Relaxed structures: MgBi

The outermost plane of Mg on both faces of a (11-20) film of MgBi was replaced by Zn, Cd or Pb. The film has 10 atoms in its cell. They relaxed, at the in-plane lattice that an earlier step gave it.

A (11-20) film of MgBi, about 9 Å thick, relaxed in PBEsol (VASP):
10
Lattice="4.6351 0 0 0 6.3163 0 0 0 20.2935" pbc="T T F"
Bi 2.318 0.9 6.757
Mg 0 2.735 6.903
Bi 2.318 4.262 7.909
Mg 0 0.004 8.596
Bi 2.318 1.567 10.147
Mg 0 3.686 10.147
Mg 0 0.004 11.698
Bi 2.318 4.262 12.385
Mg 0 2.735 13.391
Bi 2.318 0.9 13.537

A (11-20) film of MgBi, about 9 Å thick, with Zn for the outermost Mg, relaxed in PBEsol (VASP):
10
Lattice="4.6351 0 0 0 6.3163 0 0 0 19.7976" pbc="T T F"
Bi 2.318 0.967 6.495
Zn 0 2.63 6.99
Bi 2.318 4.244 7.593
Mg 0 0.025 8.357
Bi 2.318 1.604 9.899
Mg 0 3.718 9.899
Mg 0 0.025 11.441
Bi 2.318 4.244 12.204
Zn 0 2.63 12.807
Bi 2.318 0.967 13.302

A (11-20) film of MgBi, about 9 Å thick, with Cd for the outermost Mg, relaxed in PBEsol (VASP):
10
Lattice="4.6351 0 0 0 6.3163 0 0 0 19.7976" pbc="T T F"
Bi 2.318 0.848 6.445
Cd 0 2.704 6.673
Bi 2.318 4.289 7.656
Mg 0 0.051 8.362
Bi 2.318 1.567 9.899
Mg 0 3.703 9.899
Mg 0 0.051 11.435
Bi 2.318 4.289 12.142
Cd 0 2.704 13.125
Bi 2.318 0.848 13.353

A (11-20) film of MgBi, about 9 Å thick, with Pb for the outermost Mg, relaxed in PBEsol (VASP):
10
Lattice="4.6351 0 0 0 6.3163 0 0 0 19.7976" pbc="T T F"
Pb 0 2.974 5.796
Bi 2.318 0.868 6.536
Bi 2.318 4.131 7.71
Mg 0 0.01 8.331
Bi 2.318 1.483 9.899
Mg 0 3.604 9.899
Mg 0 0.01 11.466
Bi 2.318 4.131 12.088
Bi 2.318 0.868 13.262
Pb 0 2.974 14.002
